Crystal record: Rb2HgF5 (P4/mmm)

This crystal was built from Cs2HgF5 (P4/mmm) by replacing Cs by Rb.

How was it computed?
We optimised the atoms and lattice with plane-wave r2SCAN in our DFT code, keeping the symmetry. For comparison we relaxed it with the hybrid HSE06 (our DFT code) and the machine-learned potential PET-MAD-S 1.6.

Computing times, on virtual CPUs of a shared Intel Xeon server
Method | k-points | One run
r2SCAN (our DFT code) | 6×6×9 | 1.9 min on 1 CPU
r2SCAN+SOC (our DFT code) | 6×6×9 | 3.8 min on 1 CPU
HSE12 (our DFT code) | 5×5×7 | 1.7 min on 4 CPUs
HSE06 (our DFT code) | 5×5×7 | 95 s on 4 CPUs
PET-MAD-S 1.6 | n/a | 1.7 s on 1 CPU
One run is the wall time to compute the 8-atom cell from scratch, at fixed geometry with those k-points, plus any analysis of its bands, orbitals and charges, which differs between methods.

A machine-learned potential finds that this structure, once disturbed, distorts and gains at least 13 meV per atom. HSE06 tends to make a metal's bands too wide and its moments too large, so a GGA is often nearer to measurement. The density of states is a broadened average over interpolated bands, and can be 20% or more from the value at the Fermi level itself.

Where are the atoms?
The crystal is tetragonal (P4/mmm). Its primitive cell in POSCAR format:
Rb2HgF5
1.0
6.0725 0 0
0 6.0725 0
0 0 4.5057
F Rb Hg
5 2 1
Direct
0 0 0.5
0.2448 0.2448 0
0.7552 0.7552 0
0.7552 0.2448 0
0.2448 0.7552 0
0 0.5 0.5
0.5 0 0.5
0 0 0

What is known of its stability?
At 0 K, r2SCAN finds no imaginary vibration at the zone centre, though PBEsol in our DFT code finds almost no stiffness against one strain.

What does the calculation predict?
Property | Method and value
Formation energy (eV/atom) | r2SCAN gives −2.129, HSE06 gives −1.936, PET-MAD-S 1.6 gives −2.168
Volume per atom (Å³) | r2SCAN gives 20.77, HSE06 gives 21.76, PET-MAD-S 1.6 gives 20.93
Bulk modulus (GPa) | PET-MAD-S 1.6 gives 20
Density of states at E_F (states/eV per atom) | r2SCAN gives 0.68, HSE06 gives 0.51

It has no band gap in r2SCAN, and the states at the Fermi level are mainly F p and Hg d. It has none in HSE12 or HSE06 either. Local-orbital LDA in the program SIESTA disagrees on the volume per atom, giving 18.31 Å³.